Ru4NiPt3Al8 (I4/mmm)

Ru4NiPt3Al8 was built from RuPtAl2 (P4/mmm) by replacing 25% of the Pt by Ni in an ordered pattern.

Method
VASP relaxed the cell in r2SCAN, with PBE PAW potentials (Al, Ni, Ru_pv, Pt), a 450 eV cutoff, Gaussian smearing of 0.1 eV. A copy was also relaxed with PBEsol (VASP) and the machine-learned potential SevenNet-l3i5.

Computing times, on virtual CPUs of a shared Intel Xeon server
Method | k-points | One run
r2SCAN (VASP) | 6×6×6 | not given
r2SCAN (GPAW) | 6×6×6 | 5.2 min on 8 CPUs
PBEsol (VASP) | 6×6×6 | not given
r2SCAN-L (VASP) | 6×6×6 | not given
SevenNet-l3i5 | n/a | 1.2 s on 1 CPU
One run is the wall time to compute the 16-atom cell from scratch, at fixed geometry with those k-points, plus any analysis of its bands, orbitals and charges, which differs between methods.

The properties listed below are for a state with no moment on Ni. The density of states is a broadened average over interpolated bands, and can be 20% or more from the value at the Fermi level itself.

Properties
Method | Formation energy (eV/atom) | Volume per atom (Å³) | Bulk modulus (GPa) | Density of states within 0.4 eV of E_F (states/eV per atom)
r2SCAN | −0.966 | 13.33 | n/a | 0.19
PBEsol | −0.882 | 13.26 | n/a | 0.22
SevenNet-l3i5 | −0.864 | 13.67 | 183 | n/a

It has no band gap in r2SCAN.

Stability
At 0 K, SevenNet-l3i5 finds no imaginary vibration at the zone centre.

Structure
data_Ru4NiPt3Al8
_symmetry_space_group_name_H-M 'I4/mmm'
_symmetry_Int_Tables_number 139
_cell_length_a 8.322
_cell_length_b 8.322
_cell_length_c 6.158
_cell_angle_alpha 90
_cell_angle_beta 90
_cell_angle_gamma 90
loop_
_atom_site_label
_atom_site_fract_x
_atom_site_fract_y
_atom_site_fract_z
Al1 0 0.2465 0.2445
Ru1 0.2496 0.2496 0
Ni1 0 0 0
Pt1 0 0.5 0
Pt2 0 0 0.5